Relaxed structures: NiCuSn4

Shear strain was applied to NiCuSn4 between [110] and [001]. The strain is the decrease of the right angle between them, in hundredths of a radian. Indices refer to the conventional cell of the ordered crystal (P4/mmm). On the cubic axes of the simpler crystal in which Ni and Cu aren't told apart, [001] is of the type <100> and [110] is of the type <100>. Only the atoms relaxed in the strained cells.

NiCuSn4 (P4/mmm), relaxed in LDA (VASP):
{"group": "P4/mmm", "cell": {"a": 4.408, "c": 6.272}, "sites": [["Cu", "1d", 0.5, 0.5, 0.5], ["Ni", "1a", 0, 0, 0], ["Sn", "4i", 0, 0.5, 0.2445]]}

NiCuSn4 (P4/mmm), relaxed in TM (VASP):
{"group": "P4/mmm", "cell": {"a": 4.428, "c": 6.282}, "sites": [["Cu", "1d", 0.5, 0.5, 0.5], ["Ni", "1a", 0, 0, 0], ["Sn", "4i", 0, 0.5, 0.2448]]}

NiCuSn4 (P4/mmm), relaxed in HSE12s (our DFT code):
{"group": "P4/mmm", "cell": {"a": 4.506, "c": 6.244}, "sites": [["Cu", "1d", 0.5, 0.5, 0.5], ["Ni", "1a", 0, 0, 0], ["Sn", "4i", 0, 0.5, 0.2433]]}

NiCuSn4 (P4/mmm), +1.2% shear strain between [110] and [001], relaxed in r2SCAN (our DFT code):
{"group": "C2/m", "cell": {"a": 6.312, "b": 6.312, "c": 6.358, "beta": 90.69}, "sites": [["Cu", "2d", 0, 0.5, 0.5], ["Ni", "2a", 0, 0, 0], ["Sn", "8j", 0.2499, 0.2492, 0.7558]]}

NiCuSn4 (P4/mmm), +1.2% shear strain between [110] and [001], relaxed in PBEsol (our DFT code):
{"group": "C2/m", "cell": {"a": 6.281, "b": 6.281, "c": 6.318, "beta": 90.69}, "sites": [["Cu", "2d", 0, 0.5, 0.5], ["Ni", "2a", 0, 0, 0], ["Sn", "8j", 0.25, 0.2508, 0.2444]]}

NiCuSn4 (P4/mmm), +1.2% shear strain between [110] and [001], relaxed in HSE12s (our DFT code):
{"group": "C2/m", "cell": {"a": 6.372, "b": 6.372, "c": 6.244, "beta": 90.69}, "sites": [["Cu", "2d", 0, 0.5, 0.5], ["Ni", "2a", 0, 0, 0], ["Sn", "8j", 0.2496, 0.2508, 0.2433]]}

NiCuSn4 (P4/mmm), +1.2% shear strain between [110] and [001], relaxed in HSE06 (our DFT code):
{"group": "C2/m", "cell": {"a": 6.372, "b": 6.372, "c": 6.253, "beta": 90.69}, "sites": [["Cu", "2d", 0, 0.5, 0.5], ["Ni", "2a", 0, 0, 0], ["Sn", "8j", 0.2498, 0.2508, 0.2439]]}

NiCuSn4 (P4/mmm), +1.2% shear strain between [110] and [001], relaxed in AM05 (SIESTA):
{"group": "C2/m", "cell": {"a": 6.288, "b": 6.288, "c": 6.305, "beta": 90.69}, "sites": [["Cu", "2d", 0, 0.5, 0.5], ["Ni", "2a", 0, 0, 0], ["Sn", "8j", 0.2499, 0.2509, 0.2446]]}

NiCuSn4 (P4/mmm), +2.4% shear strain between [110] and [001], relaxed in r2SCAN (our DFT code):
{"group": "C2/m", "cell": {"a": 6.312, "b": 6.312, "c": 6.358, "beta": 91.38}, "sites": [["Cu", "2d", 0, 0.5, 0.5], ["Ni", "2a", 0, 0, 0], ["Sn", "8j", 0.2499, 0.2484, 0.7558]]}

NiCuSn4 (P4/mmm), +2.4% shear strain between [110] and [001], relaxed in PBEsol (our DFT code):
{"group": "C2/m", "cell": {"a": 6.282, "b": 6.281, "c": 6.319, "beta": 91.38}, "sites": [["Cu", "2d", 0, 0.5, 0.5], ["Ni", "2a", 0, 0, 0], ["Sn", "8j", 0.25, 0.2516, 0.2444]]}

NiCuSn4 (P4/mmm), +2.4% shear strain between [110] and [001], relaxed in HSE12s (our DFT code):
{"group": "C2/m", "cell": {"a": 6.373, "b": 6.372, "c": 6.244, "beta": 91.38}, "sites": [["Cu", "2d", 0, 0.5, 0.5], ["Ni", "2a", 0, 0, 0], ["Sn", "8j", 0.2493, 0.2518, 0.2433]]}

NiCuSn4 (P4/mmm), +2.4% shear strain between [110] and [001], relaxed in HSE06 (our DFT code):
{"group": "C2/m", "cell": {"a": 6.372, "b": 6.372, "c": 6.253, "beta": 91.38}, "sites": [["Cu", "2d", 0, 0.5, 0.5], ["Ni", "2a", 0, 0, 0], ["Sn", "8j", 0.2496, 0.2517, 0.2439]]}

NiCuSn4 (P4/mmm), +2.4% shear strain between [110] and [001], relaxed in AM05 (SIESTA):
{"group": "C2/m", "cell": {"a": 6.288, "b": 6.288, "c": 6.306, "beta": 91.38}, "sites": [["Cu", "2d", 0, 0.5, 0.5], ["Ni", "2a", 0, 0, 0], ["Sn", "8j", 0.25, 0.2482, 0.7554]]}

NiCuSn4 (P4/mmm), +3.6% shear strain between [110] and [001], relaxed in r2SCAN (our DFT code):
{"group": "C2/m", "cell": {"a": 6.313, "b": 6.312, "c": 6.359, "beta": 92.06}, "sites": [["Cu", "2d", 0, 0.5, 0.5], ["Ni", "2a", 0, 0, 0], ["Sn", "8j", 0.2499, 0.2476, 0.7558]]}

NiCuSn4 (P4/mmm), +3.6% shear strain between [110] and [001], relaxed in PBEsol (our DFT code):
{"group": "C2/m", "cell": {"a": 6.282, "b": 6.281, "c": 6.319, "beta": 92.06}, "sites": [["Cu", "2d", 0, 0.5, 0.5], ["Ni", "2a", 0, 0, 0], ["Sn", "8j", 0.2499, 0.2525, 0.2444]]}

NiCuSn4 (P4/mmm), +3.6% shear strain between [110] and [001], relaxed in LDA (VASP):
{"group": "C2/m", "cell": {"a": 6.235, "b": 6.234, "c": 6.274, "beta": 92.06}, "sites": [["Cu", "2d", 0, 0.5, 0.5], ["Ni", "2a", 0, 0, 0], ["Sn", "8j", 0.2499, 0.2524, 0.2445]]}

NiCuSn4 (P4/mmm), +3.6% shear strain between [110] and [001], relaxed in TM (VASP):
{"group": "C2/m", "cell": {"a": 6.267, "b": 6.266, "c": 6.28, "beta": 92.06}, "sites": [["Cu", "2d", 0, 0.5, 0.5], ["Ni", "2a", 0, 0, 0], ["Sn", "8j", 0.2499, 0.2459, 0.7547]]}

NiCuSn4 (P4/mmm), +3.6% shear strain between [110] and [001], relaxed in HSE12s (our DFT code):
{"group": "C2/m", "cell": {"a": 6.373, "b": 6.372, "c": 6.245, "beta": 92.06}, "sites": [["Cu", "2d", 0, 0.5, 0.5], ["Ni", "2a", 0, 0, 0], ["Sn", "8j", 0.2491, 0.2529, 0.2433]]}

NiCuSn4 (P4/mmm), +3.6% shear strain between [110] and [001], relaxed in HSE06 (our DFT code):
{"group": "C2/m", "cell": {"a": 6.373, "b": 6.372, "c": 6.254, "beta": 92.06}, "sites": [["Cu", "2d", 0, 0.5, 0.5], ["Ni", "2a", 0, 0, 0], ["Sn", "8j", 0.2493, 0.2527, 0.2439]]}

NiCuSn4 (P4/mmm), +3.6% shear strain between [110] and [001], relaxed in AM05 (SIESTA):
{"group": "C2/m", "cell": {"a": 6.289, "b": 6.288, "c": 6.306, "beta": 92.06}, "sites": [["Cu", "2d", 0, 0.5, 0.5], ["Ni", "2a", 0, 0, 0], ["Sn", "8j", 0.2497, 0.2526, 0.2445]]}
